La2AgAu (Pmn21)

This crystal was built from LaAu (Pnma) by replacing 50% of the Au by Ag in an ordered pattern.

Method
We optimised the atoms and lattice with plane-wave r2SCAN in VASP, keeping the symmetry. For comparison we relaxed it with PBEsol (VASP) and the machine-learned potential SevenNet-l3i5.

Computing times, on virtual CPUs of a shared Intel Xeon server
Method | k-points | One run
r2SCAN (VASP) | 5×8×7 | 4 min on 8 CPUs
PBEsol (VASP) | 5×8×7 | 2.9 min on 4 CPUs
SCAN (VASP) | 5×8×7 | 12 min on 2 CPUs
rMS-RPBEl (VASP) | 5×8×7 | 8.6 min on 2 CPUs
HSE06 (VASP) | 3×5×4 | 24 min on 16 CPUs
SevenNet-l3i5 | n/a | under 1 s on 1 CPU
One run is the wall time to compute the 8-atom cell from scratch, at fixed geometry with those k-points, plus any analysis of its bands, orbitals and charges, which differs between methods.

Structure
{"space_group": "Pmn21 (No. 31)", "abc_angstrom": [4.915, 7.681, 5.937], "angles": [90, 90, 90], "sites": [["La", "2a", 0, 0.5662, 0.1418], ["La", "2a", 0, 0.0631, 0.3585], ["Ag", "2a", 0, 0.7122, 0.6412], ["Au", "2a", 0, 0.2114, 0.8585]]}

Properties
Property | Method and value
Formation energy (eV/atom) | r2SCAN gives −0.604, PBEsol gives −0.521, SevenNet-l3i5 gives −0.550
Volume per atom (Å³) | r2SCAN gives 28.02, PBEsol gives 26.75, SevenNet-l3i5 gives 28.60
Bulk modulus (GPa) | SevenNet-l3i5 gives 55

It has no band gap in r2SCAN. r2SCAN in the program GPAW has no result, as it didn't converge within the allowed steps.

Stability
At 0 K, SevenNet-l3i5 finds no imaginary vibration in a supercell of 64 atoms.